Relaxed structures: ZrC

Biaxial strain was applied to ZrC in the (001) plane. Positive strain is tensile. The atoms and the rest of the lattice relaxed, so that the only stress is the imposed one.

ZrC (Fm-3m), +0.75% biaxial strain in the (001) plane, relaxed in PBEsol (our DFT code):
{"group": "I4/mmm", "cell": {"a": 3.326, "c": 4.654}, "sites": [["C", "2b", 0, 0, 0.5], ["Zr", "2a", 0, 0, 0]]}

ZrC (Fm-3m), +0.75% biaxial strain in the (001) plane, relaxed in BLYP (VASP):
{"group": "I4/mmm", "cell": {"a": 3.395, "c": 4.747}, "sites": [["C", "2b", 0, 0, 0.5], ["Zr", "2a", 0, 0, 0]]}

ZrC (Fm-3m), +0.75% biaxial strain in the (001) plane, relaxed in r2SCAN (our DFT code):
{"group": "I4/mmm", "cell": {"a": 3.356, "c": 4.695}, "sites": [["C", "2b", 0, 0, 0.5], ["Zr", "2a", 0, 0, 0]]}

ZrC (Fm-3m), +0.75% biaxial strain in the (001) plane, relaxed in rev-vdW-DF2 (CP2K):
{"group": "I4/mmm", "cell": {"a": 3.341, "c": 4.674}, "sites": [["C", "2b", 0, 0, 0.5], ["Zr", "2a", 0, 0, 0]]}

ZrC (Fm-3m), +1.5% biaxial strain in the (001) plane, relaxed in BLYP (VASP):
{"group": "I4/mmm", "cell": {"a": 3.42, "c": 4.73}, "sites": [["C", "2b", 0, 0, 0.5], ["Zr", "2a", 0, 0, 0]]}

ZrC (Fm-3m), +1.5% biaxial strain in the (001) plane, relaxed in rev-vdW-DF2 (CP2K):
{"group": "I4/mmm", "cell": {"a": 3.366, "c": 4.659}, "sites": [["C", "2b", 0, 0, 0.5], ["Zr", "2a", 0, 0, 0]]}

ZrC (Fm-3m), +2.25% biaxial strain in the (001) plane, relaxed in PBEsol (our DFT code):
{"group": "I4/mmm", "cell": {"a": 3.376, "c": 4.626}, "sites": [["C", "2b", 0, 0, 0.5], ["Zr", "2a", 0, 0, 0]]}

ZrC (Fm-3m), +2.25% biaxial strain in the (001) plane, relaxed in BLYP (VASP):
{"group": "I4/mmm", "cell": {"a": 3.445, "c": 4.713}, "sites": [["C", "2b", 0, 0, 0.5], ["Zr", "2a", 0, 0, 0]]}

ZrC (Fm-3m), +2.25% biaxial strain in the (001) plane, relaxed in r2SCAN (our DFT code):
{"group": "I4/mmm", "cell": {"a": 3.406, "c": 4.664}, "sites": [["C", "2b", 0, 0, 0.5], ["Zr", "2a", 0, 0, 0]]}

ZrC (Fm-3m), +2.25% biaxial strain in the (001) plane, relaxed in rev-vdW-DF2 (CP2K):
{"group": "I4/mmm", "cell": {"a": 3.39, "c": 4.645}, "sites": [["C", "2b", 0, 0, 0.5], ["Zr", "2a", 0, 0, 0]]}

ZrC (Fm-3m), +2.25% biaxial strain in the (001) plane, other dimensions held, relaxed in PBEsol (our DFT code):
{"group": "I4/mmm", "cell": {"a": 3.376, "c": 4.669}, "sites": [["C", "2b", 0, 0, 0.5], ["Zr", "2a", 0, 0, 0]]}

ZrC (Fm-3m), +2.25% biaxial strain in the (001) plane, other dimensions held, relaxed in BLYP (VASP):
{"group": "I4/mmm", "cell": {"a": 3.445, "c": 4.765}, "sites": [["C", "2b", 0, 0, 0.5], ["Zr", "2a", 0, 0, 0]]}

ZrC (Fm-3m), +2.25% biaxial strain in the (001) plane, other dimensions held, relaxed in r2SCAN (our DFT code):
{"group": "I4/mmm", "cell": {"a": 3.406, "c": 4.711}, "sites": [["C", "2b", 0, 0, 0.5], ["Zr", "2a", 0, 0, 0]]}

ZrC (Fm-3m), +2.25% biaxial strain in the (001) plane, other dimensions held, relaxed in rev-vdW-DF2 (CP2K):
{"group": "I4/mmm", "cell": {"a": 3.39, "c": 4.689}, "sites": [["C", "2b", 0, 0, 0.5], ["Zr", "2a", 0, 0, 0]]}
